Orthorhombic Co3NiCu from first principles

The starting structure is that of Co (Fm-3m), with 1/5 of the Co replaced by Ni and 1/5 of the Co replaced by Cu in one ordered arrangement.

Structure relaxed by PBE in the program VASP. Relaxed separately: the machine-learned potential PET-OMat-S.

Computing times, on virtual CPUs of a shared server
Method | k-points | One run
PBE (VASP) | 13×13×13 | 3.3 min on 6 CPUs
PET-OMat-S | n/a | under 1 s on 1 CPU
One run is the wall time to compute the 5-atom cell from scratch, at fixed geometry with those k-points, plus any analysis of its bands, orbitals and charges, which differs between methods.

The density of states is a broadened average over interpolated bands, and can be 20% or more from the value at the Fermi level itself. Bulk Co3NiCu was computed with parallel spins. At its relaxed geometry under PBE, one antiparallel start ends about 155 meV per magnetic atom higher, and no other order was tried.

The crystal is orthorhombic, Imm2 (No. 44), with a = 2.496 Å, b = 3.538 Å, c = 12.547 Å. Its sites are Co 2a (0, 0, 0.2053), 2a (0, 0, 0.8000), 2a (0, 0, 0.3974); Ni 2a (0, 0, 0.9977); Cu 2a (0, 0, 0.5996).

Property | PBE | PET-OMat-S
Formation energy (eV/atom) | 0.057 | 0.055
Spin moment per atom (μB) | 1.09 | n/a
Volume per atom (Å³) | 11.08 | 11.02
Bulk modulus (GPa) | n/a | 182
Density of states at E_F (states/eV per atom) | 1.06 | n/a

It has no band gap in PBE, and the states at the Fermi level are mainly Co d.

At 0 K, PET-OMat-S finds no imaginary vibration in a supercell of 80 atoms. In PBE it is unstable against its elements.